Relaxed structures: CoSi

A uniaxial stress strained CoSi along [111]. Positive strain is tensile. The atoms and the rest of the lattice relaxed, so that the only stress is the imposed one.

CoSi (Pm-3m), spin-polarized, relaxed in PBEsol (VASP):
{"group": "Pm-3m", "cell": {"a": 2.753}, "sites": [["Co", "1a", 0, 0, 0], ["Si", "1b", 0.5, 0.5, 0.5]]}

CoSi (Pm-3m), spin-polarized, relaxed in r2SCAN (GPAW):
{"group": "Pm-3m", "cell": {"a": 2.771}, "sites": [["Co", "1a", 0, 0, 0], ["Si", "1b", 0.5, 0.5, 0.5]]}

CoSi (Pm-3m), spin-polarized, relaxed in OFR2 (VASP):
{"group": "Pm-3m", "cell": {"a": 2.752}, "sites": [["Co", "1a", 0, 0, 0], ["Si", "1b", 0.5, 0.5, 0.5]]}

CoSi (Pm-3m), -1% uniaxial strain along [111], spin-polarized, relaxed in PBEsol (VASP):
{"group": "R-3m", "cell": {"a": 3.907, "c": 4.72}, "sites": [["Co", "3a", 0, 0, 0], ["Si", "3b", 0, 0, 0.5]]}

CoSi (Pm-3m), -1% uniaxial strain along [111], spin-polarized, relaxed in r2SCAN (GPAW):
{"group": "R-3m", "cell": {"a": 3.932, "c": 4.752}, "sites": [["Co", "3a", 0, 0, 0], ["Si", "3b", 0, 0, 0.5]]}

CoSi (Pm-3m), -1% uniaxial strain along [111], spin-polarized, relaxed in OFR2 (VASP):
{"group": "R-3m", "cell": {"a": 3.905, "c": 4.719}, "sites": [["Co", "3a", 0, 0, 0], ["Si", "3b", 0, 0, 0.5]]}

CoSi (Pm-3m), -0.5% uniaxial strain along [111], spin-polarized, relaxed in PBEsol (VASP):
{"group": "R-3m", "cell": {"a": 3.9, "c": 4.744}, "sites": [["Co", "3a", 0, 0, 0], ["Si", "3b", 0, 0, 0.5]]}

CoSi (Pm-3m), -0.5% uniaxial strain along [111], spin-polarized, relaxed in r2SCAN (GPAW):
{"group": "R-3m", "cell": {"a": 3.925, "c": 4.776}, "sites": [["Co", "3a", 0, 0, 0], ["Si", "3b", 0, 0, 0.5]]}

CoSi (Pm-3m), -0.5% uniaxial strain along [111], spin-polarized, relaxed in OFR2 (VASP):
{"group": "R-3m", "cell": {"a": 3.898, "c": 4.743}, "sites": [["Co", "3a", 0, 0, 0], ["Si", "3b", 0, 0, 0.5]]}

CoSi (Pm-3m), +0.5% uniaxial strain along [111], spin-polarized, relaxed in PBEsol (VASP):
{"group": "R-3m", "cell": {"a": 3.886, "c": 4.792}, "sites": [["Co", "3a", 0, 0, 0], ["Si", "3b", 0, 0, 0.5]]}

CoSi (Pm-3m), +0.5% uniaxial strain along [111], spin-polarized, relaxed in r2SCAN (GPAW):
{"group": "R-3m", "cell": {"a": 3.914, "c": 4.824}, "sites": [["Co", "3a", 0, 0, 0], ["Si", "3b", 0, 0, 0.5]]}

CoSi (Pm-3m), +0.5% uniaxial strain along [111], spin-polarized, relaxed in OFR2 (VASP):
{"group": "R-3m", "cell": {"a": 3.886, "c": 4.791}, "sites": [["Co", "3a", 0, 0, 0], ["Si", "3b", 0, 0, 0.5]]}

CoSi (Pm-3m), +1% uniaxial strain along [111], spin-polarized, relaxed in PBEsol (VASP):
{"group": "R-3m", "cell": {"a": 3.88, "c": 4.816}, "sites": [["Co", "3a", 0, 0, 0], ["Si", "3b", 0, 0, 0.5]]}

CoSi (Pm-3m), +1% uniaxial strain along [111], spin-polarized, relaxed in r2SCAN (GPAW):
{"group": "R-3m", "cell": {"a": 3.908, "c": 4.848}, "sites": [["Co", "3a", 0, 0, 0], ["Si", "3b", 0, 0, 0.5]]}

CoSi (Pm-3m), +1% uniaxial strain along [111], spin-polarized, relaxed in OFR2 (VASP):
{"group": "R-3m", "cell": {"a": 3.88, "c": 4.815}, "sites": [["Co", "3a", 0, 0, 0], ["Si", "3b", 0, 0, 0.5]]}

CoSi (Pm-3m), +1% uniaxial strain along [111], other dimensions held, spin-polarized, relaxed in PBEsol (VASP):
{"group": "R-3m", "cell": {"a": 3.893, "c": 4.816}, "sites": [["Co", "3a", 0, 0, 0], ["Si", "3b", 0, 0, 0.5]]}

CoSi (Pm-3m), +1% uniaxial strain along [111], other dimensions held, spin-polarized, relaxed in r2SCAN (GPAW):
{"group": "R-3m", "cell": {"a": 3.919, "c": 4.848}, "sites": [["Co", "3a", 0, 0, 0], ["Si", "3b", 0, 0, 0.5]]}

CoSi (Pm-3m), +1% uniaxial strain along [111], other dimensions held, spin-polarized, relaxed in OFR2 (VASP):
{"group": "R-3m", "cell": {"a": 3.892, "c": 4.815}, "sites": [["Co", "3a", 0, 0, 0], ["Si", "3b", 0, 0, 0.5]]}
